Relaxed structures: AuInSe2

In AuInSe2, every In atom was replaced by Al, Sc or Ga. Each began in the structure of AuInSe2, and the atoms and the lattice relaxed within its symmetry.

AuGaSe2 (P3m1), unstable to distortion according to a learned potential, relaxed in PBEsol (Quantum ESPRESSO):
{"group": "P3m1", "cell": {"a": 4.178, "c": 6.633}, "sites": [["Au", "1b", "1/3", "2/3", 0.4713], ["Ga", "1a", 0, 0, 0.02], ["Se", "1a", 0, 0, 0.383], ["Se", "1b", "1/3", "2/3", 0.8797]]}

AuScSe2 (P3m1), held on the lattice of AuInSe2, relaxed in PBEsol (Quantum ESPRESSO):
{"group": "P3m1", "cell": {"a": 4.293, "c": 6.879}, "sites": [["Au", "1b", "1/3", "2/3", 0.3154], ["Sc", "1a", 0, 0, 0.0713], ["Se", "1a", 0, 0, 0.4385], ["Se", "1b", "1/3", "2/3", 0.9287]]}
